Relaxed structures: Cd3ZnSe4

The amount of Al in Cd3ZnSe4 was varied, by putting it in place of one Cd atom (site 1 of 3) in cells of 32 and 16 atoms. In each cell the atoms and the lattice relaxed.

Al substituting for Cd (site 1 of 3) in Cd3ZnSe4 (P3m1), 8.33% Al, relaxed in PBEsol (VASP):
{"group": "P3m1", "cell": {"a": 8.416, "c": 13.925}, "sites": [["Al", "1a", 0, 0, 0.2493], ["Cd", "1b", "1/3", "2/3", 0.5158], ["Cd", "1b", "1/3", "2/3", 0.9866], ["Cd", "3d", 0.0072, 0.5036, 0.2539], ["Cd", "3d", 0.329, 0.1645, 0.9958], ["Cd", "3d", 0.332, 0.166, 0.508], ["Se", "1a", 0, 0, 0.4247], ["Se", "1a", 0, 0, 0.9233], ["Se", "1b", "1/3", "2/3", 0.177], ["Se", "1b", "1/3", "2/3", 0.7039], ["Se", "3d", 0.0026, 0.5013, 0.4413], ["Se", "3d", 0.3141, 0.1571, 0.1888], ["Se", "3d", 0.332, 0.166, 0.6972], ["Se", "3d", 0.5025, 0.0051, 0.9262], ["Zn", "1a", 0, 0, 0.7468], ["Zn", "3d", 0.5012, 0.0025, 0.7486]]}

Al substituting for Cd (site 1 of 3) in Cd3ZnSe4 (P3m1), 16.7% Al, relaxed in PBEsol (VASP):
16
Lattice="4.2267 0 0 -2.1134 3.6604 0 0 0 27.3501" pbc="T T T"
Cd 2.113 1.22 0.035
Se 2.113 1.22 2.743
Al 0 0 3.367
Se 0 0 5.803
Cd 2.113 1.22 6.825
Se 2.113 1.22 9.432
Zn 0 0 10.134
Se 0 0 12.572
Cd 2.113 1.22 13.536
Se 2.113 1.22 16.162
Cd 0 0 17.114
Se 0 0 19.75
Cd 2.113 1.22 20.698
Se 2.113 1.22 23.352
Zn 0 0 23.998
Se 0 0 26.488
